Relaxed structures: BaIn4Sb2

In BaIn4Sb2, every In atom was replaced by Li, Hg or Tl. Each began in the structure of BaIn4Sb2, and the atoms and the lattice relaxed within its symmetry.

BaIn4Sb2 (C2/m), relaxed in N12 (VASP) (doubtful: it relaxed to a cell whose proportions differ from the given one's by over 8%):
{"group": "C2/m", "cell": {"a": 11.321, "b": 5.089, "c": 9.163, "beta": 128.09}, "sites": [["Ba", "2a", 0, 0, 0], ["In", "4i", 0.0442, 0.5, 0.7025], ["In", "4i", 0.1748, 0, 0.4984], ["Sb", "4i", 0.2301, 0, 0.8494]]}

BaLi4Sb2 (started in R-3m), relaxed in N12 (VASP):
{"group": "C2/m", "cell": {"a": 8.177, "b": 4.723, "c": 9.05, "beta": 107.54}, "sites": [["Ba", "2a", 0, 0, 0], ["Li", "4i", 0.061, 0.5, 0.6828], ["Li", "4i", 0.137, 0, 0.4119], ["Sb", "4i", 0.2452, 0, 0.7352]]}

BaHg4Sb2 (C2/m), relaxed in N12 (VASP):
{"group": "C2/m", "cell": {"a": 11.864, "b": 5.573, "c": 7.34, "beta": 125.72}, "sites": [["Ba", "2a", 0, 0, 0], ["Hg", "4i", 0.1452, 0, 0.6747], ["Hg", "4i", 0.1649, 0.5, 0.4458], ["Sb", "4i", 0.1386, 0.5, 0.828]]}

BaLi4Sb2 (C2/m), held on the lattice of BaIn4Sb2, relaxed in PBEsol (GPAW):
{"group": "C2/m", "cell": {"a": 11.951, "b": 5.085, "c": 8.893, "beta": 129.38}, "sites": [["Ba", "2a", 0, 0, 0], ["Li", "4i", 0.1369, 0.5, 0.556], ["Li", "4i", 0.1713, 0, 0.8026], ["Sb", "4i", 0.0789, 0.5, 0.8116]]}

BaLi4Sb2 (C2/m), held on the lattice of BaIn4Sb2, relaxed in N12 (VASP):
{"group": "C2/m", "cell": {"a": 11.329, "b": 5.087, "c": 9.166, "beta": 128.12}, "sites": [["Ba", "2a", 0, 0, 0], ["Li", "4i", 0.0907, 0, 0.4456], ["Li", "4i", 0.1258, 0.5, 0.8094], ["Sb", "4i", 0.2263, 0, 0.8019]]}
